Relaxed structures: PdSi

In PdSi, every Pd atom was replaced by Co, Ni or Ir. Each began in the structure of PdSi, and the atoms and the lattice relaxed within its symmetry.

CoSi (Pnma), relaxed in LDA (VASP):
{"group": "Pnma", "cell": {"a": 5.236, "b": 2.869, "c": 5.904}, "sites": [["Co", "4c", 0.0043, 0.25, 0.8018], ["Si", "4c", 0.1899, 0.25, 0.4406]]}

NiSi (Pnma), relaxed in LDA (VASP):
{"group": "Pnma", "cell": {"a": 5.084, "b": 3.332, "c": 5.47}, "sites": [["Ni", "4c", 0.0093, 0.25, 0.8129], ["Si", "4c", 0.1801, 0.25, 0.413]]}

IrSi (Pnma), relaxed in LDA (VASP):
{"group": "Pnma", "cell": {"a": 5.521, "b": 3.224, "c": 6.255}, "sites": [["Ir", "4c", 0.004, 0.25, 0.7956], ["Si", "4c", 0.183, 0.25, 0.4372]]}

NiSi (Pnma), held on the lattice of PdSi, relaxed in LDA (VASP):
{"group": "Pnma", "cell": {"a": 5.514, "b": 3.447, "c": 6.035}, "sites": [["Ni", "4c", 0.0027, 0.75, 0.2003], ["Si", "4c", 0.1932, 0.25, 0.4224]]}
